Sc5SiTe5 (C2/m)

The starting structure is a calculated one from the Alexandria database (agm006060631).

Our DFT code relaxed the cell in r2SCAN, with our DFT code's soft PAW datasets, plane waves to 500 eV, Gaussian smearing of 0.1 eV. That geometry also served for the hybrid HSE06 (our DFT code). A copy was also relaxed with PBEsol (our DFT code) and the machine-learned potential MACE-MPA-0.

Computing times, on virtual CPUs of a shared AMD EPYC server
Method | k-points | One run
r2SCAN (our DFT code) | 7×7×5 | 78 s on 2 CPUs
r2SCAN (VASP) | 7×7×5 | not given
PBEsol (our DFT code) | 7×7×5 | 87 s on 1 CPU
r2SCAN+SOC (our DFT code) | 7×7×5 | 2.7 min on 4 CPUs
HSE06 (our DFT code) | 7×7×5 | 1.7 min on 12 CPUs
HISS (our DFT code) | 7×7×5 | 2 min on 12 CPUs
MACE-MPA-0 | n/a | under 1 s on 1 CPU
One run is the wall time to compute the 11-atom cell from scratch, at fixed geometry with those k-points, plus any analysis of its bands, orbitals and charges, which differs between methods.

HSE06 tends to make a metal's bands too wide and its moments too large, so a GGA is often nearer to measurement. The density of states is a broadened average over interpolated bands, and can be 20% or more from the value at the Fermi level itself.

The crystal is monoclinic (C2/m). Its primitive cell in extended XYZ format, in Å:
11
Lattice="6.4898 -2.9029 0.0018 6.4898 2.9029 0.0018 -2.6197 0 7.7462" pbc="T T T"
Si 6.49 0 0.002
Sc 0 0 0
Sc 4.07 0 1.229
Sc 6.29 0 6.521
Sc 2.699 0 5.321
Sc 7.661 0 2.429
Te 5.18 0 3.875
Te -0.017 0 6.421
Te 10.377 0 1.329
Te 1.374 0 2.588
Te 8.986 0 5.162

Formation energy (eV/atom): r2SCAN gives −1.320, PBEsol gives −1.159, MACE-MPA-0 gives −1.145
Volume per atom (Å³): r2SCAN gives 26.54, PBEsol gives 25.28, MACE-MPA-0 gives 26.80
Bulk modulus (GPa): MACE-MPA-0 gives 50
Density of states within 0.4 eV of E_F (states/eV per atom): r2SCAN gives 0.30, HSE06 gives 0.25, PBEsol gives 0.29

It has no band gap in r2SCAN, and the states at the Fermi level are mainly Sc d. It has none in HSE06 or HISS either.

At 0 K, MACE-MPA-0 finds no imaginary vibration at the zone centre.